Crystal record: CsGeAs (P3m1)

This crystal was modelled from KGeAs (P3m1) by replacing K by Cs.

We optimised the atoms and lattice with plane-wave r2SCAN in VASP, keeping the symmetry. We then ran the hybrid HSE06 (VASP) on the result. For comparison we relaxed it with PBEsol (Quantum ESPRESSO).

Computing times, on virtual CPUs of a shared Intel Xeon server
Method | k-points | One run
r2SCAN (VASP) | 8×8×4 | not given
PBEsol (Quantum ESPRESSO) | 8×8×4 | 72 s on 1 CPU
r2SCAN+D3(BJ) (GPAW) | 8×8×4 | not given
SCAN+rVV10 (VASP) | 8×8×4 | not given
HSE06 (VASP) | 5×5×3 | not given
sX-LDA (VASP) | 5×5×3 | not given
RPA@r2SCAN (VASP) | n/a | not given
One run is the wall time to compute the 3-atom cell from scratch, at fixed geometry with those k-points, plus any analysis of its bands, orbitals and charges, which differs between methods. The RPA's time for a cell covers about twenty starts of its program, on the primitive cell and several k-meshes, which count as one run.

A mobility here is the drift mobility that phonons alone allow, with no impurities, defects or alloy disorder; a Hall mobility can be 0.6 to 2 times that. It is from the Boltzmann equation at the r2SCAN geometry, with bands fitted to a separate HSE06 run and spin–orbit coupling added. The phonons and couplings are PBEsol's, as the program for them takes no meta-GGA. The phonons are adjusted to match the speeds of sound and zone-centre vibrations of r2SCAN (VASP), and PBEsol's permittivity is lowered by a rule tuned to measured ones. In tests with r2SCAN the mobility was 0.7 to 1.2 times the highest measured one for the purest crystals (Si, Ge, GaAs and InP). Across 33 crystals this ratio was typically 1.3, as it was with PBEsol, and between 0.8 and 5 in four cases out of five. A change of under about 10% can be numerical.

Trigonal, P3m1 (No. 156), with a = 4.025 Å, c = 6.699 Å
Cs 1a (0, 0, 0.003)
Ge 1b (1/3, 2/3, 0.426)
As 1c (2/3, 1/3, 0.598)

Property | r2SCAN | HSE06 | PBEsol
Band gap (eV) | 0.35 | 0.51 | 0.19
Formation energy (eV/atom) | −0.339 | n/a | −0.284
Volume per atom (Å³) | 31.33 | n/a | 30.10
Hole mobility at 300 K (mean over directions), in cm²/(V s) | 333 | n/a | n/a

In r2SCAN the gap is indirect.

At 0 K, r2SCAN finds no imaginary vibration at the zone centre, though the machine-learned potential PET-OMat-S finds a vibration that is very soft or unstable. The RPA's numerical error is about 5 meV per atom in a crystal with a clear gap and 15 in one without, or at times three times that, so it doesn't resolve smaller differences. In RPA@r2SCAN (VASP), at the r2SCAN geometry, this crystal's formation energy from the elements is −0.320 eV/atom.